Relaxed structures: BaPt3Cu2

In BaPt3Cu2, every Pt atom was replaced by Co, Ru, Rh or Au. Each began in the structure of BaPt3Cu2, and the atoms and the lattice relaxed within its symmetry.

BaPt3Cu2 (P6/mmm), relaxed in LDA (VASP):
{"group": "P6/mmm", "cell": {"a": 5.424, "c": 4.057}, "sites": [["Ba", "1a", 0, 0, 0], ["Cu", "2c", "1/3", "2/3", 0], ["Pt", "3g", 0, 0.5, 0.5]]}

BaPt3Cu2 (P6/mmm), relaxed in TM (VASP):
{"group": "P6/mmm", "cell": {"a": 5.462, "c": 4.097}, "sites": [["Ba", "1a", 0, 0, 0], ["Cu", "2c", "1/3", "2/3", 0], ["Pt", "3g", 0, 0.5, 0.5]]}

BaPt3Cu2 (P6/mmm), relaxed in HSEsol (our DFT code):
{"group": "P6/mmm", "cell": {"a": 5.447, "c": 4.104}, "sites": [["Ba", "1a", 0, 0, 0], ["Cu", "2c", "1/3", "2/3", 0], ["Pt", "3g", 0, 0.5, 0.5]]}

BaCo3Cu2 (P6/mmm), spin-polarized, relaxed in PBEsol (our DFT code):
{"group": "P6/mmm", "cell": {"a": 5.064, "c": 4.047}, "sites": [["Ba", "1a", 0, 0, 0], ["Co", "3g", 0, 0.5, 0.5], ["Cu", "2c", "1/3", "2/3", 0]]}

BaCo3Cu2 (P6/mmm), spin-polarized, relaxed in LDA (VASP):
{"group": "P6/mmm", "cell": {"a": 5.013, "c": 3.973}, "sites": [["Ba", "1a", 0, 0, 0], ["Co", "3g", 0, 0.5, 0.5], ["Cu", "2c", "1/3", "2/3", 0]]}

BaCo3Cu2 (P6/mmm), spin-polarized, relaxed in TM (VASP):
{"group": "P6/mmm", "cell": {"a": 5.071, "c": 4.104}, "sites": [["Ba", "1a", 0, 0, 0], ["Co", "3g", 0, 0.5, 0.5], ["Cu", "2c", "1/3", "2/3", 0]]}

BaCo3Cu2 (P6/mmm), spin-polarized, relaxed in HSE06 (our DFT code):
{"group": "P6/mmm", "cell": {"a": 5.243, "c": 4.334}, "sites": [["Ba", "1a", 0, 0, 0], ["Co", "3g", 0, 0.5, 0.5], ["Cu", "2c", "1/3", "2/3", 0]]}

BaCo3Cu2 (P6/mmm), spin-polarized, relaxed in HSEsol (our DFT code):
{"group": "P6/mmm", "cell": {"a": 5.159, "c": 4.247}, "sites": [["Ba", "1a", 0, 0, 0], ["Co", "3g", 0, 0.5, 0.5], ["Cu", "2c", "1/3", "2/3", 0]]}

BaRu3Cu2 (P6/mmm), relaxed in PBEsol (our DFT code):
{"group": "P6/mmm", "cell": {"a": 5.203, "c": 4.283}, "sites": [["Ba", "1a", 0, 0, 0], ["Cu", "2c", "1/3", "2/3", 0], ["Ru", "3g", 0, 0.5, 0.5]]}

BaRu3Cu2 (P6/mmm), relaxed in LDA (VASP):
{"group": "P6/mmm", "cell": {"a": 5.155, "c": 4.254}, "sites": [["Ba", "1a", 0, 0, 0], ["Cu", "2c", "1/3", "2/3", 0], ["Ru", "3g", 0, 0.5, 0.5]]}

BaRu3Cu2 (P6/mmm), relaxed in TM (VASP):
{"group": "P6/mmm", "cell": {"a": 5.23, "c": 4.296}, "sites": [["Ba", "1a", 0, 0, 0], ["Cu", "2c", "1/3", "2/3", 0], ["Ru", "3g", 0, 0.5, 0.5]]}

BaRu3Cu2 (P6/mmm), relaxed in HSE06 (our DFT code):
{"group": "P6/mmm", "cell": {"a": 5.175, "c": 4.443}, "sites": [["Ba", "1a", 0, 0, 0], ["Cu", "2c", "1/3", "2/3", 0], ["Ru", "3g", 0, 0.5, 0.5]]}

BaRu3Cu2 (P6/mmm), relaxed in HSEsol (our DFT code):
{"group": "P6/mmm", "cell": {"a": 5.128, "c": 4.383}, "sites": [["Ba", "1a", 0, 0, 0], ["Cu", "2c", "1/3", "2/3", 0], ["Ru", "3g", 0, 0.5, 0.5]]}

BaRh3Cu2 (P6/mmm), relaxed in PBEsol (our DFT code):
{"group": "P6/mmm", "cell": {"a": 5.381, "c": 4.026}, "sites": [["Ba", "1a", 0, 0, 0], ["Cu", "2c", "1/3", "2/3", 0], ["Rh", "3g", 0, 0.5, 0.5]]}

BaRh3Cu2 (P6/mmm), relaxed in LDA (VASP):
{"group": "P6/mmm", "cell": {"a": 5.337, "c": 3.985}, "sites": [["Ba", "1a", 0, 0, 0], ["Cu", "2c", "1/3", "2/3", 0], ["Rh", "3g", 0, 0.5, 0.5]]}

BaRh3Cu2 (P6/mmm), relaxed in TM (VASP):
{"group": "P6/mmm", "cell": {"a": 5.406, "c": 4.041}, "sites": [["Ba", "1a", 0, 0, 0], ["Cu", "2c", "1/3", "2/3", 0], ["Rh", "3g", 0, 0.5, 0.5]]}

BaRh3Cu2 (P6/mmm), relaxed in HSE06 (our DFT code):
{"group": "P6/mmm", "cell": {"a": 5.396, "c": 4.123}, "sites": [["Ba", "1a", 0, 0, 0], ["Cu", "2c", "1/3", "2/3", 0], ["Rh", "3g", 0, 0.5, 0.5]]}

BaRh3Cu2 (P6/mmm), relaxed in HSEsol (our DFT code):
{"group": "P6/mmm", "cell": {"a": 5.339, "c": 4.068}, "sites": [["Ba", "1a", 0, 0, 0], ["Cu", "2c", "1/3", "2/3", 0], ["Rh", "3g", 0, 0.5, 0.5]]}

BaAu3Cu2 (P6/mmm), relaxed in PBEsol (our DFT code):
{"group": "P6/mmm", "cell": {"a": 5.694, "c": 4.111}, "sites": [["Au", "3g", 0, 0.5, 0.5], ["Ba", "1a", 0, 0, 0], ["Cu", "2c", "1/3", "2/3", 0]]}

BaAu3Cu2 (P6/mmm), relaxed in LDA (VASP):
{"group": "P6/mmm", "cell": {"a": 5.633, "c": 4.079}, "sites": [["Au", "3g", 0, 0.5, 0.5], ["Ba", "1a", 0, 0, 0], ["Cu", "2c", "1/3", "2/3", 0]]}

BaAu3Cu2 (P6/mmm), relaxed in TM (VASP):
{"group": "P6/mmm", "cell": {"a": 5.698, "c": 4.122}, "sites": [["Au", "3g", 0, 0.5, 0.5], ["Ba", "1a", 0, 0, 0], ["Cu", "2c", "1/3", "2/3", 0]]}

BaAu3Cu2 (P6/mmm), relaxed in HSE06 (our DFT code):
{"group": "P6/mmm", "cell": {"a": 5.822, "c": 4.172}, "sites": [["Au", "3g", 0, 0.5, 0.5], ["Ba", "1a", 0, 0, 0], ["Cu", "2c", "1/3", "2/3", 0]]}

BaAu3Cu2 (P6/mmm), relaxed in HSEsol (our DFT code) (doubtful: it relaxed to a cell whose proportions differ from the given one's by over 8%):
{"group": "P6/mmm", "cell": {"a": 5.607, "c": 4.251}, "sites": [["Au", "3g", 0, 0.5, 0.5], ["Ba", "1a", 0, 0, 0], ["Cu", "2c", "1/3", "2/3", 0]]}

BaAu3Cu2 (P6/mmm), held on the lattice of BaPt3Cu2, relaxed in r2SCAN (our DFT code):
{"group": "P6/mmm", "cell": {"a": 5.517, "c": 4.105}, "sites": [["Au", "3g", 0, 0.5, 0.5], ["Ba", "1a", 0, 0, 0], ["Cu", "2c", "1/3", "2/3", 0]]}

BaAu3Cu2 (P6/mmm), held on the lattice of BaPt3Cu2, relaxed in PBEsol (our DFT code):
{"group": "P6/mmm", "cell": {"a": 5.459, "c": 4.091}, "sites": [["Au", "3g", 0, 0.5, 0.5], ["Ba", "1a", 0, 0, 0], ["Cu", "2c", "1/3", "2/3", 0]]}

BaAu3Cu2 (P6/mmm), held on the lattice of BaPt3Cu2, relaxed in LDA (VASP):
{"group": "P6/mmm", "cell": {"a": 5.424, "c": 4.056}, "sites": [["Au", "3g", 0, 0.5, 0.5], ["Ba", "1a", 0, 0, 0], ["Cu", "2c", "1/3", "2/3", 0]]}

BaAu3Cu2 (P6/mmm), held on the lattice of BaPt3Cu2, relaxed in TM (VASP):
{"group": "P6/mmm", "cell": {"a": 5.463, "c": 4.101}, "sites": [["Au", "3g", 0, 0.5, 0.5], ["Ba", "1a", 0, 0, 0], ["Cu", "2c", "1/3", "2/3", 0]]}

BaAu3Cu2 (P6/mmm), held on the lattice of BaPt3Cu2, relaxed in HSE06 (our DFT code):
{"group": "P6/mmm", "cell": {"a": 5.503, "c": 4.154}, "sites": [["Au", "3g", 0, 0.5, 0.5], ["Ba", "1a", 0, 0, 0], ["Cu", "2c", "1/3", "2/3", 0]]}

BaAu3Cu2 (P6/mmm), held on the lattice of BaPt3Cu2, relaxed in HSEsol (our DFT code):
{"group": "P6/mmm", "cell": {"a": 5.447, "c": 4.104}, "sites": [["Au", "3g", 0, 0.5, 0.5], ["Ba", "1a", 0, 0, 0], ["Cu", "2c", "1/3", "2/3", 0]]}
